Relaxed structures: Cd2Hg2Se3Te

One point defect at a time was put into Cd2Hg2Se3Te: Te vacancy; Hg vacancy (next to 3 Se and 1 Te). The perfect cell has 32 atoms. Its lattice was held, and the atoms relaxed.

A neutral Te vacancy in Cd2Hg2Se3Te (Pm), 32-atom cell, relaxed in PBEsol:
31
Lattice="-7.1699 0 -7.5962 7.1718 0 -7.598 7.1709 -8.7774 -0.0009" pbc="T T T"
Se 0.83 -2.176 -13.904
Se 4.486 -4.33 -12.77
Cd 7.17 -8.756 -12.63
Hg 3.586 -4.143 -10.273
Hg -3.585 -0.246 -10.272
Se 0.884 -4.34 -10.21
Se 8.05 -4.387 -10.133
Se 0.88 -0.002 -10.132
Hg 10.775 -7.939 -9.966
Te 4.333 -6.583 -8.959
Cd 7.167 -6.583 -8.98
Te -2.749 -2.576 -8.982
Te 4.422 -1.813 -8.983
Cd 0.841 -6.583 -8.877
Cd 0.053 -2.171 -8.847
Cd 7.224 -2.217 -8.847
Se 7.956 -6.583 -6.361
Hg 3.517 -2.344 -6.405
Hg -3.654 -2.045 -6.404
Se 0.923 -6.583 -6.273
Se 0.829 -2.213 -6.307
Hg 3.709 -6.583 -6.218
Hg 10.501 -6.583 -5.747
Se 4.485 -0.058 -5.173
Cd 7.077 -4.38 -5.12
Cd -0.094 -0.008 -5.12
Cd -0.001 -4.41 -5.032
Se 4.436 -4.369 -4.979
Se -2.735 -0.02 -4.978
Se 0.883 -0.048 -2.613
Hg 3.603 -5.227 -2.368

A neutral Hg vacancy (next to 3 Se and 1 Te) in Cd2Hg2Se3Te (Pm), 32-atom cell, relaxed in PBEsol:
31
Lattice="-7.1699 0 -7.5962 7.1718 0 -7.598 7.1709 -8.7774 -0.0009" pbc="T T T"
Se 0.887 -2.185 -13.882
Cd 7.172 -8.682 -12.749
Se 4.473 -4.42 -12.619
Hg 10.672 -8.74 -10.441
Se 8.011 -8.762 -10.177
Se 0.911 -4.414 -10.163
Se 8.011 -4.404 -10.177
Hg 3.618 -8.638 -10.096
Hg 3.618 -4.528 -10.096
Te -2.677 -2.267 -8.882
Cd 0.179 -2.218 -8.855
Cd 7.35 -2.171 -8.856
Te 4.493 -2.122 -8.883
Cd 0.162 -6.583 -8.757
Cd 7.19 -6.583 -8.847
Te 4.388 -6.583 -8.39
Se 1.046 -6.583 -6.306
Se 8 -6.583 -6.282
Hg 10.64 -6.583 -6.26
Se 0.886 -2.203 -6.285
Hg -3.574 -2.162 -6.179
Hg 3.597 -2.226 -6.18
Se 4.448 -8.634 -5.267
Se 4.448 -4.532 -5.267
Cd 0.001 -4.485 -5.151
Cd 7.087 -4.355 -5.052
Cd -0.084 -0.034 -5.051
Se 11.643 -8.746 -5.023
Hg 3.5 -4.426 -2.843
Se 8.081 -8.752 -2.566
Te 4.483 -6.583 -1.286
